Relaxed structures: Al4P3Sb

A uniaxial stress strained Al4P3Sb along [0001]. Positive strain is tensile. Indices refer to the conventional cell of the ordered crystal (R3m). The atoms and the rest of the lattice relaxed, so that the only stress is the imposed one.

Al4P3Sb (R3m), -2% uniaxial strain along [0001], relaxed in PBE (VASP):
{"group": "R3m", "cell": {"a": 4.03, "c": 38.724}, "sites": [["Al", "3a", 0, 0, 0.0064], ["Al", "3a", 0, 0, 0.2434], ["Al", "3a", 0, 0, 0.4977], ["Al", "3a", 0, 0, 0.7518], ["P", "3a", 0, 0, 0.0672], ["P", "3a", 0, 0, 0.5588], ["P", "3a", 0, 0, 0.8129], ["Sb", "3a", 0, 0, 0.3116]]}

Al4P3Sb (R3m), -1% uniaxial strain along [0001], relaxed in PBE (VASP):
{"group": "R3m", "cell": {"a": 4.021, "c": 39.119}, "sites": [["Al", "3a", 0, 0, 0.0065], ["Al", "3a", 0, 0, 0.2437], ["Al", "3a", 0, 0, 0.4979], ["Al", "3a", 0, 0, 0.752], ["P", "3a", 0, 0, 0.067], ["P", "3a", 0, 0, 0.5587], ["P", "3a", 0, 0, 0.8127], ["Sb", "3a", 0, 0, 0.3116]]}

Al4P3Sb (R3m), +1% uniaxial strain along [0001], relaxed in PBE (VASP):
{"group": "R3m", "cell": {"a": 4.005, "c": 39.909}, "sites": [["Al", "3a", 0, 0, 0.0067], ["Al", "3a", 0, 0, 0.244], ["Al", "3a", 0, 0, 0.4982], ["Al", "3a", 0, 0, 0.7522], ["P", "3a", 0, 0, 0.0666], ["P", "3a", 0, 0, 0.5584], ["P", "3a", 0, 0, 0.8124], ["Sb", "3a", 0, 0, 0.3114]]}

Al4P3Sb (R3m), +2% uniaxial strain along [0001], relaxed in PBE (VASP):
{"group": "R3m", "cell": {"a": 3.997, "c": 40.304}, "sites": [["Al", "3a", 0, 0, 0.0068], ["Al", "3a", 0, 0, 0.2442], ["Al", "3a", 0, 0, 0.4983], ["Al", "3a", 0, 0, 0.7524], ["P", "3a", 0, 0, 0.0665], ["P", "3a", 0, 0, 0.5583], ["P", "3a", 0, 0, 0.8123], ["Sb", "3a", 0, 0, 0.3113]]}

Al4P3Sb (R3m), +2% uniaxial strain along [0001], other dimensions held, relaxed in PBE (VASP):
{"group": "R3m", "cell": {"a": 4.013, "c": 40.304}, "sites": [["Al", "3a", 0, 0, 0.0067], ["Al", "3a", 0, 0, 0.2441], ["Al", "3a", 0, 0, 0.4983], ["Al", "3a", 0, 0, 0.7523], ["P", "3a", 0, 0, 0.0665], ["P", "3a", 0, 0, 0.5583], ["P", "3a", 0, 0, 0.8123], ["Sb", "3a", 0, 0, 0.3114]]}
